Relaxed structures: LaRhIn

In LaRhIn, every Rh atom was replaced by Pd, Pt or Au. Each began in the structure of LaRhIn, and the atoms and the lattice relaxed within its symmetry.

LaRhIn (P-62m), relaxed in PBE:
{"group": "P-62m", "cell": {"a": 7.694, "c": 4.144}, "sites": [["In", "3f", 0, 0.2469, 0], ["La", "3g", 0, 0.5876, 0.5], ["Rh", "1b", 0, 0, 0.5], ["Rh", "2c", "1/3", "2/3", 0]]}

LaPdIn (P-62m), relaxed in PBE:
{"group": "P-62m", "cell": {"a": 7.764, "c": 4.234}, "sites": [["In", "3f", 0, 0.2454, 0], ["La", "3g", 0, 0.5863, 0.5], ["Pd", "1b", 0, 0, 0.5], ["Pd", "2c", "1/3", "2/3", 0]]}

LaPtIn (P-62m), relaxed in PBE:
{"group": "P-62m", "cell": {"a": 7.761, "c": 4.201}, "sites": [["In", "3f", 0, 0.2466, 0], ["La", "3g", 0, 0.5872, 0.5], ["Pt", "1b", 0, 0, 0.5], ["Pt", "2c", "1/3", "2/3", 0]]}

LaAuIn (P-62m), held on the lattice of LaRhIn, relaxed in PBE:
{"group": "P-62m", "cell": {"a": 7.694, "c": 4.144}, "sites": [["Au", "1b", 0, 0, 0.5], ["Au", "2c", "1/3", "2/3", 0], ["In", "3f", 0, 0.2496, 0], ["La", "3g", 0, 0.5863, 0.5]]}
